Computed properties of Ag2TiWO6 (R3)

Ag2TiWO6 was modelled from Li2TiWO6 (R3; itself made from LiNbO3 by substitution) by replacing Li by Ag.

How was it computed?
We optimised the atoms and lattice with plane-wave PBE in VASP, keeping the symmetry. We then ran the hybrid HSE06 (VASP) on the result. For comparison we relaxed it with the machine-learned potential PET-OMAD-S.

Computing times, on virtual CPUs of a shared server
Method | k-points | One run
PBE (VASP) | 6×6×6 | not given
r2SCAN (Quantum ESPRESSO) | 6×6×6 | 3.9 min on 12 CPUs
HSE06 (VASP) | 3×3×3 | not given
PET-OMAD-S | n/a | under 1 s on 1 CPU
One run is the wall time to compute the 10-atom cell from scratch, at fixed geometry with those k-points, plus any analysis of its bands, orbitals and charges, which differs between methods.

The HSE06 k-mesh misses a band edge, which was reached by a step of 0.10 eV along the PBE bands. Spin-orbit coupling is left out of the properties listed below, though the crystal holds W.

Where are the atoms?
data_Ag2TiWO6
_symmetry_space_group_name_H-M 'R3'
_symmetry_Int_Tables_number 146
_cell_length_a 5.499
_cell_length_b 5.499
_cell_length_c 13.78
_cell_angle_alpha 90
_cell_angle_beta 90
_cell_angle_gamma 120
loop_
_atom_site_label
_atom_site_fract_x
_atom_site_fract_y
_atom_site_fract_z
Ag1 0 0 0.7537
Ag2 0 0 0.2483
O1 0.4466 0.0055 0.2622
O2 0.221 0.3305 0.0928
Ti1 0 0 0.4917
W1 0 0 0.9977

Ti has 6 O at 1.86 to 2.18 Å; Ag has 6 O at 2.44 to 2.73 Å; W has 6 O at 1.85 to 2.07 Å.

What is known of its stability?
At 0 K, PET-OMAD-S finds no imaginary vibration in a supercell of 80 atoms.

What does the calculation predict?
Property | Method and value
Band gap (eV) | PBE gives 1.77, HSE06 gives 2.99
Formation energy (eV/atom) | PBE gives −1.739
Volume per atom (Å³) | PBE gives 12.03, PET-OMAD-S gives 11.42
Bulk modulus (GPa) | PET-OMAD-S gives 145

In PBE the gap is indirect; the valence edge is mainly Ag d and O p; the conduction edge is mainly Ti d and W d.